Crystal record: YIn3AlN5 (R3m)

YIn3AlN5 was built from ScIn3AlN5 (R3m; itself made from InN by substitution) by replacing Sc by Y.

Structure relaxed by r2SCAN in our DFT code. Relaxed separately: the hybrid HSE06 (our DFT code) and PBEsol (our DFT code).

Computing times, on virtual CPUs of a shared AMD EPYC server
Method | k-points | One run
r2SCAN (our DFT code) | 8×8×8 | 84 s on 1 CPU
PBEsol (our DFT code) | 8×8×8 | 56 s on 1 CPU
r2SCAN-L (VASP) | 8×8×8 | not given
r2SCAN+D3(BJ)-ATM (our DFT code) | 8×8×8 | 45 s on 1 CPU
HSE06 (our DFT code) | 5×5×5 | 77 s on 2 CPUs
HISS (our DFT code) | 5×5×5 | 67 s on 2 CPUs
One run is the wall time to compute the 10-atom cell from scratch, at fixed geometry with those k-points, plus any analysis of its bands, orbitals and charges, which differs between methods. Semilocal runs correct the energies, forces and stresses of HSE06 (our DFT code) and HISS (our DFT code) for a coarse k-mesh, and a single run's time leaves them out.

The HSE06 k-mesh is coarse, which can put its gap about 0.05 eV off.

The crystal is trigonal (R3m). Its primitive cell in POSCAR format:
YIn3AlN5
1.0
3.4813 0 0
-1.7407 -3.0149 0
0 2.0099 -14.3599
N Al Y In
5 1 1 3
Direct
0.0428 0.0856 0.1284
0.4491 0.8982 0.3472
0.8509 0.7018 0.5527
0.2519 0.5037 0.7556
0.6538 0.3076 0.9614
0.9995 0.9989 0.9984
0.3963 0.7927 0.189
0.8009 0.6019 0.4028
0.2018 0.4037 0.6055
0.603 0.206 0.809

At 0 K, PBEsol finds no imaginary vibration at the zone centre.

Band gap (eV): r2SCAN gives 0.70, HSE06 gives 1.32, PBEsol gives 0.39
Formation energy (eV/atom): r2SCAN gives −0.592, HSE06 gives −0.438, PBEsol gives −0.485
Volume per atom (Å³): r2SCAN gives 15.07, HSE06 gives 14.96, PBEsol gives 14.94
Bulk modulus (GPa): r2SCAN gives 141, PBEsol gives 137
Harmonic-mean electron mass (m_e): r2SCAN gives 0.128, HSE06 gives 0.163, PBEsol gives 0.091
Harmonic-mean hole mass (m_e): r2SCAN gives 0.48, HSE06 gives 0.53, PBEsol gives 0.44

In r2SCAN the gap is nearly direct; the valence edge is mainly N p; the conduction edge is mainly In s and N s. The hybrid HISS in our DFT code disagrees on the band gap, giving 2.01 eV.